Crystal record: EuRhAs2 (Pnma)

The starting structure is that of PrAgAs2 (Pnma), with Pr replaced by Eu, and Ag replaced by Rh.

VASP relaxed the atoms and the lattice in PBE+U, with PBE PAW potentials (As, Rh_pv, Eu), a 520 eV cutoff, Gaussian smearing of 0.1 eV, U = 6 eV on Eu f and 1×7×7 k-points along the computed cell's own vectors. The spins are collinear and spin–orbit coupling is left out, so no moment has an orbital part. An atom's moment is the part within a sphere round it, so the atoms' moments needn't add up to the cell's. In a test, a search of spin orders like the one below ended with antiparallel spins for three in four known antiferromagnets, and with parallel ones for seven in eight ferromagnets.

Computing times, on virtual CPUs of a shared server
Method | k-points | Work | Runs | Total CPU time
PBE+U (VASP) | 1×7×7 | 1 cell of 16 atoms, relaxed | 7 | 40 h
A total includes any relaxation, mostly from another method's geometry, and further runs for band edges, spin states, other properties or references, whose cells and meshes can differ.

The PBE+U formation energy is against the pure elements, each relaxed by the same method, and has no fitted corrections. In a test on known compounds, such values lay typically 0.05 eV per atom from measured enthalpies, and over 0.18 in one case of ten. It doesn't show whether the crystal is stable against other compounds.

The crystal is orthorhombic (Pnma). Its 16-atom cell in extended XYZ format, in Å:
16
Lattice="21.2668 0 0 0 4.0031 0 0 0 4.1052" pbc="T T T"
As 17.381 1.001 3.229
As 3.885 3.002 0.877
As 14.519 3.002 1.176
As 6.748 1.001 2.929
As 10.702 1.001 1.239
As 0.069 1.001 0.813
As 21.198 3.002 3.292
As 10.565 3.002 2.866
Rh 5.326 1.001 0.878
Rh 5.308 3.002 2.93
Rh 15.941 3.002 3.227
Rh 15.959 1.001 1.175
Eu 13.084 1.001 3.225
Eu 8.183 3.002 0.88
Eu 18.816 3.002 1.173
Eu 2.451 1.001 2.933

Spin moments in μB, in the same order of atoms:
PBE+U: 0.01 −0.01 −0.01 0.01 0.00 0.00 0.00 0.00 0.00 0.00 0.00 0.00 6.72 −6.72 −6.72 6.72

Net spin moment of the 16-atom cell: PBE+U gives 0.00 μB
Formation energy: PBE+U gives −0.807 eV/atom
Volume: PBE+U gives 21.84 Å³ per atom

In PBE+U the state given has antiparallel spins that cancel, and no gap or one of under 0.1 eV. Its spins started with sizes of 7 μB on Eu. The crystal was first relaxed from a start with parallel spins, and two other patterns of signs were then tried at that geometry. The lower lay 7 meV per atom of Eu below the first state, so it was relaxed in its turn and is the one given. The first had parallel spins, with a net moment of 28.33 μB for this cell. So small a difference leaves the true order open. The relaxation kept the symmetry of the atoms and their starting spins. Any distortions of under 0.02 Å were then averaged out.